Relaxed structures: Ga4Al2P3Sb3

In Ga4Al2P3Sb3, one Ga atom in 8 (next to 1 P and 3 Sb) was replaced by B, Si or Zn. All runs used one cell of 24 atoms, in which the atoms and the lattice relaxed.

Ga4Al2P3Sb3 (Pm), relaxed in r2SCAN (our DFT code):
{"group": "Pm", "cell": {"a": 7.121, "b": 4.108, "c": 10.067, "beta": 90.0}, "sites": [["Al", "1a", 0.332, 0, 0.638], ["Al", "1b", 0.4758, 0.5, 0.007], ["Ga", "1a", 0.0193, 0, 0.0133], ["Ga", "1a", 0.6687, 0, 0.351], ["Ga", "1b", 0.1655, 0.5, 0.3325], ["Ga", "1b", 0.8367, 0.5, 0.655], ["P", "1a", 0.33, 0, 0.4046], ["P", "1b", 0.1643, 0.5, 0.0931], ["P", "1b", 0.8369, 0.5, 0.4193], ["Sb", "1a", 0.0067, 0, 0.7515], ["Sb", "1a", 0.6681, 0, 0.092], ["Sb", "1b", 0.496, 0.5, 0.7426]]}

Ga4Al2P3Sb3 (Pm), relaxed in PBEsol (our DFT code):
{"group": "Pm", "cell": {"a": 7.107, "b": 4.09, "c": 10.04, "beta": 90.01}, "sites": [["Al", "1a", 0.3317, 0, 0.3636], ["Al", "1b", 0.4748, 0.5, 0.9928], ["Ga", "1a", 0.0196, 0, 0.9862], ["Ga", "1a", 0.6688, 0, 0.648], ["Ga", "1b", 0.165, 0.5, 0.667], ["Ga", "1b", 0.8369, 0.5, 0.3454], ["P", "1a", 0.3301, 0, 0.5972], ["P", "1b", 0.1634, 0.5, 0.9064], ["P", "1b", 0.837, 0.5, 0.5809], ["Sb", "1a", 0.0076, 0, 0.2478], ["Sb", "1a", 0.6685, 0, 0.9075], ["Sb", "1b", 0.4965, 0.5, 0.2573]]}

Ga4Al2P3Sb3 (Pm), relaxed in GAM (VASP):
{"group": "Pm", "cell": {"a": 7.245, "b": 4.168, "c": 10.231, "beta": 90.05}, "sites": [["Al", "1a", 0.332, 0, 0.3636], ["Al", "1b", 0.4724, 0.5, 0.9918], ["Ga", "1a", 0.0215, 0, 0.9859], ["Ga", "1a", 0.6685, 0, 0.649], ["Ga", "1b", 0.1671, 0.5, 0.6665], ["Ga", "1b", 0.8352, 0.5, 0.3471], ["P", "1a", 0.3311, 0, 0.5929], ["P", "1b", 0.1671, 0.5, 0.9057], ["P", "1b", 0.8368, 0.5, 0.5815], ["Sb", "1a", 0.0091, 0, 0.2501], ["Sb", "1a", 0.6657, 0, 0.9092], ["Sb", "1b", 0.4935, 0.5, 0.2567]]}

Ga4Al2P3Sb3 (Pm), relaxed in r2SCAN+D4+SOC (our DFT code):
{"group": "Pm", "cell": {"a": 7.094, "b": 4.09, "c": 10.032, "beta": 90.01}, "sites": [["Al", "1a", 0.4756, 0, 0.9929], ["Al", "1b", 0.332, 0.5, 0.3629], ["Ga", "1a", 0.1653, 0, 0.6672], ["Ga", "1a", 0.8369, 0, 0.3455], ["Ga", "1b", 0.0194, 0.5, 0.9863], ["Ga", "1b", 0.6687, 0.5, 0.6484], ["P", "1a", 0.1641, 0, 0.9067], ["P", "1a", 0.8369, 0, 0.581], ["P", "1b", 0.3299, 0.5, 0.5962], ["Sb", "1a", 0.4961, 0, 0.2572], ["Sb", "1b", 0.007, 0.5, 0.2482], ["Sb", "1b", 0.6682, 0.5, 0.9076]]}

Ga4Al2P3Sb3 (Pm), relaxed in HSE06 (our DFT code):
{"group": "Pm", "cell": {"a": 7.121, "b": 4.107, "c": 10.084, "beta": 90.02}, "sites": [["Al", "1a", 0.4758, 0, 0.9935], ["Al", "1b", 0.3321, 0.5, 0.3616], ["Ga", "1a", 0.1657, 0, 0.6671], ["Ga", "1a", 0.8368, 0, 0.3452], ["Ga", "1b", 0.0193, 0.5, 0.9868], ["Ga", "1b", 0.6684, 0.5, 0.6491], ["P", "1a", 0.1647, 0, 0.9068], ["P", "1a", 0.8369, 0, 0.5811], ["P", "1b", 0.3301, 0.5, 0.5948], ["Sb", "1a", 0.4959, 0, 0.2572], ["Sb", "1b", 0.0069, 0.5, 0.2485], ["Sb", "1b", 0.6675, 0.5, 0.9082]]}

Ga4Al2P3Sb3 (Pm), relaxed in r2SCANh+SOC (our DFT code):
{"group": "Pm", "cell": {"a": 7.102, "b": 4.096, "c": 10.057, "beta": 90.01}, "sites": [["Al", "1a", 0.3321, 0, 0.3619], ["Al", "1b", 0.4759, 0.5, 0.9932], ["Ga", "1a", 0.0191, 0, 0.9868], ["Ga", "1a", 0.6686, 0, 0.649], ["Ga", "1b", 0.1654, 0.5, 0.6675], ["Ga", "1b", 0.8369, 0.5, 0.3451], ["P", "1a", 0.33, 0, 0.5954], ["P", "1b", 0.1642, 0.5, 0.9069], ["P", "1b", 0.8369, 0.5, 0.5808], ["Sb", "1a", 0.0067, 0, 0.2484], ["Sb", "1a", 0.668, 0, 0.9078], ["Sb", "1b", 0.4962, 0.5, 0.2572]]}

B substituting for Ga (next to 1 P and 3 Sb) in Ga4Al2P3Sb3 (Pm), 1 in 8, relaxed in r2SCAN (our DFT code):
24
Lattice="0 -8.1128 0 7.0455 -4.0564 -0.0049 -0.007 4.0564 9.9181" pbc="T T T"
Sb 3.546 -2.028 2.538
Sb 3.328 -6.085 2.628
Sb 0.048 -4.228 2.583
Sb 0.048 0.171 2.583
Ga 1.137 -2.028 3.408
B 1.138 -6.085 3.456
Al 4.7 -8.099 3.583
Al 4.7 -4.07 3.583
P 1.156 -6.085 5.477
P 1.153 -2.028 5.752
P 4.725 -8.113 5.917
P 4.725 -4.057 5.917
Ga 2.32 -4.084 6.352
Ga 2.32 0.028 6.352
Ga 5.892 -6.085 6.622
Ga 5.907 -2.028 6.599
P 5.898 -6.085 9.005
Sb 2.313 -4.079 8.951
Sb 2.313 0.023 8.951
P 5.895 -2.028 9.064
Al 3.693 -6.085 9.833
Al 3.64 -2.028 9.849
Ga 6.924 -4.082 9.856
Ga 6.924 0.025 9.856

B substituting for Ga (next to 1 P and 3 Sb) in Ga4Al2P3Sb3 (Pm), 1 in 8, relaxed in PBEsol (our DFT code):
24
Lattice="0 -8.077 0 7.0322 -4.0385 -0.0028 -0.0041 4.0385 9.8814" pbc="T T T"
Sb 3.528 -2.019 2.529
Sb 3.308 -6.058 2.62
Sb 0.044 -4.221 2.575
Sb 0.044 0.182 2.575
B 1.138 -6.058 3.442
Ga 1.124 -2.019 3.396
Al 4.691 -8.062 3.585
Al 4.691 -4.053 3.585
P 1.155 -6.058 5.447
P 1.153 -2.019 5.733
P 4.719 -8.077 5.916
P 4.719 -4.038 5.916
Ga 2.317 -4.07 6.313
Ga 2.317 0.031 6.313
Ga 5.889 -6.058 6.594
Ga 5.91 -2.019 6.572
Sb 2.308 -4.064 8.91
Sb 2.308 0.025 8.91
P 5.902 -6.058 8.971
P 5.894 -2.019 9.031
Al 3.7 -6.058 9.794
Ga 6.913 -4.063 9.824
Al 3.641 -2.019 9.811
Ga 6.913 0.024 9.824

B substituting for Ga (next to 1 P and 3 Sb) in Ga4Al2P3Sb3 (Pm), 1 in 8, relaxed in GAM (VASP):
24
Lattice="0 -8.2154 0 7.1437 -4.1077 -0.0061 -0.0087 4.1077 10.0652" pbc="T T T"
Sb 0.05 -4.303 2.646
Sb 3.61 -2.054 2.568
Sb 0.05 0.195 2.646
Sb 3.364 -6.162 2.675
B 1.161 -6.162 3.515
Ga 1.163 -2.054 3.486
Al 4.766 -8.206 3.647
Al 4.766 -4.117 3.647
P 1.174 -6.162 5.53
P 1.168 -2.054 5.852
P 4.781 -8.213 5.975
P 4.781 -4.11 5.975
Ga 2.351 -4.139 6.444
Ga 2.351 0.031 6.444
Ga 5.963 -6.162 6.71
Ga 5.961 -2.054 6.68
P 5.963 -6.162 9.127
Sb 2.362 -4.134 9.097
Sb 2.362 0.026 9.097
P 5.955 -2.054 9.193
Al 3.769 -6.162 9.971
Ga 7.008 -4.136 9.994
Al 3.709 -2.054 9.991
Ga 7.008 0.028 9.994

B substituting for Ga (next to 1 P and 3 Sb) in Ga4Al2P3Sb3 (Pm), 1 in 8, relaxed in r2SCAN+D4+SOC (our DFT code):
24
Lattice="0 -8.0791 0 7.017 -4.0396 -0.0043 -0.0062 4.0396 9.8798" pbc="T T T"
Sb 3.532 -2.02 2.529
Sb 3.314 -6.059 2.616
Sb 0.046 -4.21 2.571
Sb 0.046 0.17 2.571
B 1.132 -6.059 3.442
Ga 1.131 -2.02 3.394
Al 4.681 -8.064 3.572
Al 4.681 -4.055 3.572
P 1.151 -6.059 5.457
P 1.149 -2.02 5.731
P 4.708 -8.079 5.899
P 4.708 -4.04 5.899
Ga 2.31 -4.068 6.326
Ga 2.31 0.029 6.326
Ga 5.871 -6.059 6.596
Ga 5.888 -2.02 6.574
Sb 2.303 -4.062 8.916
Sb 2.303 0.023 8.916
P 5.877 -6.059 8.97
P 5.874 -2.02 9.028
Al 3.68 -6.059 9.795
Ga 6.895 -4.064 9.818
Al 3.627 -2.02 9.811
Ga 6.895 0.025 9.818

B substituting for Ga (next to 1 P and 3 Sb) in Ga4Al2P3Sb3 (Pm), 1 in 8, relaxed in HSE06 (our DFT code):
24
Lattice="0 -8.1111 0 7.0412 -4.0555 -0.0033 -0.0047 4.0555 9.9255" pbc="T T T"
Sb 3.548 -2.028 2.543
Sb 3.318 -6.083 2.633
Sb 0.052 -4.234 2.589
Sb 0.052 0.178 2.589
Ga 1.137 -2.028 3.412
B 1.137 -6.083 3.459
Al 4.699 -8.095 3.582
Al 4.699 -4.072 3.582
P 1.154 -6.083 5.479
P 1.153 -2.028 5.761
P 4.723 -8.111 5.916
P 4.723 -4.056 5.916
Ga 2.32 -4.085 6.355
Ga 2.32 0.029 6.355
Ga 5.888 -6.083 6.625
Ga 5.904 -2.028 6.601
P 5.895 -6.083 9.014
Sb 2.318 -4.079 8.959
Sb 2.318 0.024 8.959
P 5.891 -2.028 9.073
Al 3.693 -6.083 9.846
Ga 6.922 -4.081 9.867
Al 3.638 -2.028 9.863
Ga 6.922 0.026 9.867

B substituting for Ga (next to 1 P and 3 Sb) in Ga4Al2P3Sb3 (Pm), 1 in 8, relaxed in r2SCANh+SOC (our DFT code):
24
Lattice="0 -8.0908 0 7.0262 -4.0454 -0.004 -0.0058 4.0454 9.9062" pbc="T T T"
Sb 3.537 -2.023 2.537
Sb 3.317 -6.068 2.624
Sb 0.048 -4.216 2.578
Sb 0.048 0.17 2.578
Ga 1.134 -2.023 3.405
B 1.134 -6.068 3.452
Al 4.688 -8.076 3.577
Al 4.688 -4.06 3.577
P 1.152 -6.068 5.473
P 1.15 -2.023 5.747
P 4.713 -8.09 5.909
P 4.713 -4.046 5.909
Ga 2.314 -4.073 6.345
Ga 2.314 0.028 6.345
Ga 5.877 -6.068 6.615
Ga 5.892 -2.023 6.591
Sb 2.308 -4.068 8.939
Sb 2.308 0.023 8.939
P 5.883 -6.068 8.996
P 5.881 -2.023 9.052
Al 3.683 -6.068 9.825
Ga 6.907 -4.071 9.845
Al 3.631 -2.023 9.84
Ga 6.907 0.025 9.845

Si substituting for Ga (next to 1 P and 3 Sb) in Ga4Al2P3Sb3 (Pm), 1 in 8, relaxed in r2SCAN (our DFT code):
24
Lattice="0 -8.2525 0 7.1154 -4.1262 -0.0377 -0.0533 4.1262 10.046" pbc="T T T"
Sb 7.054 -8.267 2.479
Sb 7.054 -4.112 2.479
Sb 3.559 -6.189 2.574
Sb 3.56 -2.063 2.557
Si 1.147 -6.189 3.493
Ga 1.156 -2.063 3.504
Al 4.719 -8.278 3.653
Al 4.719 -4.101 3.653
P 1.129 -6.189 5.771
P 1.127 -2.063 5.855
P 4.741 -8.256 5.986
P 4.741 -4.123 5.986
Ga 2.333 -4.117 6.456
Ga 2.333 -0.009 6.456
Ga 5.901 -6.189 6.676
Ga 5.897 -2.063 6.688
P 5.897 -6.189 9.089
Sb 2.314 -4.136 9.078
P 5.907 -2.063 9.121
Sb 2.314 0.01 9.078
Ga 6.931 -8.236 9.842
Ga 6.931 -4.142 9.842
Al 3.678 -6.189 9.936
Al 3.671 -2.063 9.912

Si substituting for Ga (next to 1 P and 3 Sb) in Ga4Al2P3Sb3 (Pm), 1 in 8, relaxed in PBEsol (our DFT code):
24
Lattice="0 -8.2206 0 7.0903 -4.1103 -0.036 -0.0508 4.1103 10.0155" pbc="T T T"
Sb 7.02 -8.234 2.466
Sb 7.02 -4.097 2.466
Sb 3.542 -2.055 2.547
Sb 3.546 -6.165 2.567
Si 1.139 -6.165 3.478
Ga 1.145 -2.055 3.492
Al 4.698 -8.249 3.656
Al 4.698 -4.082 3.656
P 1.125 -6.165 5.757
P 1.124 -2.055 5.838
P 4.729 -8.224 5.987
P 4.729 -4.107 5.987
Ga 2.326 -4.103 6.429
Ga 2.326 -0.007 6.429
Ga 5.888 -6.165 6.656
Ga 5.885 -2.055 6.668
Sb 2.308 -4.122 9.046
Sb 2.308 0.011 9.046
P 5.888 -6.165 9.059
P 5.899 -2.055 9.09
Ga 6.909 -8.205 9.812
Ga 6.909 -4.126 9.812
Al 3.675 -6.165 9.905
Al 3.666 -2.055 9.88

Si substituting for Ga (next to 1 P and 3 Sb) in Ga4Al2P3Sb3 (Pm), 1 in 8, relaxed in GAM (VASP):
24
Lattice="0 -8.3614 0 7.2287 -4.1807 -0.014 -0.0198 4.1807 10.2332" pbc="T T T"
Sb 7.188 -8.402 2.582
Sb 3.617 -6.271 2.641
Sb 7.188 -4.141 2.582
Sb 3.662 -2.09 2.607
Si 1.19 -6.271 3.589
Ga 1.21 -2.09 3.582
Al 4.809 -8.384 3.744
Al 4.809 -4.158 3.744
P 1.186 -6.271 5.845
P 1.177 -2.09 5.965
P 4.823 -8.361 6.074
P 4.823 -4.182 6.074
Ga 2.401 -4.172 6.595
Ga 2.401 -0.009 6.595
Ga 6.002 -6.271 6.814
Ga 5.984 -2.09 6.818
P 6 -6.271 9.265
Sb 2.391 -4.196 9.274
P 5.998 -2.09 9.302
Sb 2.391 0.015 9.274
Al 3.792 -6.271 10.124
Ga 7.048 -4.195 10.053
Al 3.767 -2.09 10.105
Ga 7.048 0.015 10.053

Si substituting for Ga (next to 1 P and 3 Sb) in Ga4Al2P3Sb3 (Pm), 1 in 8, relaxed in r2SCAN+D4+SOC (our DFT code):
24
Lattice="0 -8.2194 0 7.0864 -4.1097 -0.0345 -0.0489 4.1097 9.9836" pbc="T T T"
Sb 7.023 -8.229 2.463
Sb 7.023 -4.1 2.463
Sb 3.549 -2.055 2.543
Sb 3.548 -6.165 2.561
Si 1.14 -6.165 3.463
Ga 1.154 -2.055 3.481
Al 4.701 -8.244 3.636
Al 4.701 -4.085 3.636
P 1.124 -6.165 5.741
P 1.124 -2.055 5.822
P 4.726 -8.222 5.96
P 4.726 -4.107 5.96
Ga 2.324 -4.099 6.413
Ga 2.324 -0.01 6.413
Ga 5.885 -6.165 6.634
Ga 5.877 -2.055 6.647
P 5.88 -6.165 9.034
Sb 2.307 -4.12 9.023
Sb 2.307 0.011 9.023
P 5.891 -2.055 9.066
Ga 6.905 -8.203 9.78
Ga 6.905 -4.126 9.78
Al 3.669 -6.165 9.875
Al 3.66 -2.055 9.852

Si substituting for Ga (next to 1 P and 3 Sb) in Ga4Al2P3Sb3 (Pm), 1 in 8, relaxed in HSE06 (our DFT code):
24
Lattice="0 -8.2604 0 7.1146 -4.1302 -0.0132 -0.0188 4.1302 10.0217" pbc="T T T"
Sb 7.066 -8.273 2.504
Sb 7.066 -4.118 2.504
Sb 3.58 -6.195 2.581
Sb 3.582 -2.065 2.564
Si 1.161 -6.195 3.471
Ga 1.175 -2.065 3.496
Al 4.731 -8.284 3.658
Al 4.731 -4.106 3.658
P 1.15 -6.195 5.76
P 1.146 -2.065 5.848
P 4.758 -8.263 5.989
P 4.758 -4.128 5.989
Ga 2.346 -4.12 6.446
Ga 2.346 -0.011 6.446
Ga 5.926 -6.195 6.68
Ga 5.915 -2.065 6.677
P 5.928 -6.195 9.092
Sb 2.346 -4.14 9.072
P 5.944 -2.065 9.11
Sb 2.346 0.01 9.072
Ga 6.957 -8.243 9.85
Ga 6.957 -4.147 9.85
Al 3.708 -6.195 9.927
Al 3.702 -2.065 9.899

Zn substituting for Ga (next to 1 P and 3 Sb) in Ga4Al2P3Sb3 (Pm), 1 in 8, relaxed in r2SCAN (our DFT code):
24
Lattice="0 -8.0859 0 7.1098 -4.0429 0.0177 0.0254 4.0429 10.1648" pbc="T T T"
Sb 7.082 -8.135 2.504
Sb 7.082 -3.994 2.504
Sb 3.549 -6.064 2.6
Sb 3.585 -2.021 2.607
Ga 1.158 -2.021 3.529
Zn 1.195 -6.064 3.631
Al 4.785 -8.065 3.701
Al 4.785 -4.064 3.701
P 1.163 -6.064 5.942
P 1.169 -2.021 5.902
P 4.772 -8.087 6.052
P 4.772 -4.042 6.052
Ga 2.366 -4.057 6.616
Ga 2.366 0.014 6.616
Ga 5.944 -6.064 6.794
Ga 5.963 -2.021 6.803
P 5.958 -6.064 9.212
Sb 2.381 -4.03 9.226
P 5.953 -2.021 9.211
Sb 2.381 -0.013 9.226
Ga 6.993 -4.036 10.033
Ga 6.993 -0.007 10.033
Al 3.754 -6.064 10.098
Al 3.771 -2.021 10.128

Zn substituting for Ga (next to 1 P and 3 Sb) in Ga4Al2P3Sb3 (Pm), 1 in 8, relaxed in PBEsol (our DFT code):
24
Lattice="0 -8.0483 0 7.0854 -4.0242 0.0173 0.0249 4.0242 10.1406" pbc="T T T"
Sb 7.058 -8.107 2.491
Sb 7.058 -3.965 2.491
Sb 3.521 -6.036 2.594
Sb 3.571 -2.012 2.602
Ga 1.143 -2.012 3.515
Zn 1.183 -6.036 3.631
Al 4.772 -8.023 3.698
Al 4.772 -4.05 3.698
P 1.157 -6.036 5.928
P 1.163 -2.012 5.885
P 4.755 -8.05 6.048
P 4.755 -4.023 6.048
Ga 2.357 -4.036 6.596
Ga 2.357 0.012 6.596
Ga 5.927 -6.036 6.776
Ga 5.943 -2.012 6.785
P 5.945 -6.036 9.184
Sb 2.372 -4.01 9.201
P 5.94 -2.012 9.184
Sb 2.372 -0.014 9.201
Ga 6.967 -4.018 10.007
Ga 6.967 -0.006 10.007
Al 3.748 -6.036 10.078
Al 3.766 -2.012 10.108

Zn substituting for Ga (next to 1 P and 3 Sb) in Ga4Al2P3Sb3 (Pm), 1 in 8, relaxed in GAM (VASP):
24
Lattice="0 -8.2164 0 7.2294 -4.1082 0.0197 0.0283 4.1082 10.3201" pbc="T T T"
Sb 7.174 -8.264 2.558
Sb 3.647 -6.162 2.628
Sb 7.174 -4.061 2.558
Sb 3.67 -2.054 2.648
Ga 1.187 -2.054 3.601
Zn 1.24 -6.162 3.693
Al 4.859 -8.197 3.775
Al 4.859 -4.128 3.775
P 1.19 -6.162 6.04
P 1.191 -2.054 6.002
P 4.85 -8.217 6.122
P 4.85 -4.107 6.122
Ga 2.406 -4.124 6.726
Ga 2.406 0.015 6.726
Ga 6.033 -6.162 6.885
Ga 6.062 -2.054 6.898
P 6.037 -6.162 9.342
P 6.039 -2.054 9.339
Sb 2.438 -4.095 9.389
Sb 2.438 -0.013 9.389
Al 3.839 -6.162 10.242
Ga 7.091 -4.102 10.177
Ga 7.091 -0.006 10.177
Al 3.863 -2.054 10.264

Zn substituting for Ga (next to 1 P and 3 Sb) in Ga4Al2P3Sb3 (Pm), 1 in 8, relaxed in r2SCAN+D4+SOC (our DFT code):
24
Lattice="0 -8.0529 0 7.0804 -4.0265 0.0171 0.0246 4.0265 10.1269" pbc="T T T"
Sb 7.052 -8.103 2.492
Sb 7.052 -3.977 2.492
Sb 3.532 -6.04 2.59
Sb 3.569 -2.013 2.597
Ga 1.15 -2.013 3.515
Zn 1.187 -6.04 3.618
Al 4.766 -8.032 3.688
Al 4.766 -4.047 3.688
P 1.157 -6.04 5.922
P 1.163 -2.013 5.88
P 4.752 -8.054 6.032
P 4.752 -4.025 6.032
Ga 2.356 -4.04 6.589
Ga 2.356 0.013 6.589
Ga 5.92 -6.04 6.768
Ga 5.938 -2.013 6.777
P 5.935 -6.04 9.176
Sb 2.37 -4.013 9.19
P 5.929 -2.013 9.176
Sb 2.37 -0.013 9.19
Ga 6.963 -4.019 9.994
Ga 6.963 -0.007 9.994
Al 3.739 -6.04 10.062
Al 3.756 -2.013 10.091

Zn substituting for Ga (next to 1 P and 3 Sb) in Ga4Al2P3Sb3 (Pm), 1 in 8, relaxed in HSE06 (our DFT code):
24
Lattice="0 -8.1395 0 7.0604 -4.0697 0.0024 0.0033 4.0697 10.1945" pbc="T T T"
Sb 7.031 -8.182 2.488
Sb 7.031 -4.027 2.488
Sb 3.53 -6.105 2.593
Sb 3.561 -2.035 2.604
Ga 1.123 -2.035 3.536
Zn 1.153 -6.105 3.649
Al 4.735 -8.123 3.703
Al 4.735 -4.086 3.703
P 1.151 -2.035 5.919
P 1.146 -6.105 5.974
P 4.729 -8.141 6.055
P 4.729 -4.069 6.055
Ga 2.336 -4.081 6.633
Ga 2.336 0.012 6.633
Ga 5.889 -6.105 6.8
Ga 5.905 -2.035 6.812
P 5.9 -6.105 9.226
Sb 2.356 -4.058 9.249
P 5.892 -2.035 9.225
Sb 2.356 -0.011 9.249
Ga 6.923 -4.061 10.044
Ga 6.923 -0.008 10.044
Al 3.704 -6.105 10.122
Al 3.718 -2.035 10.148
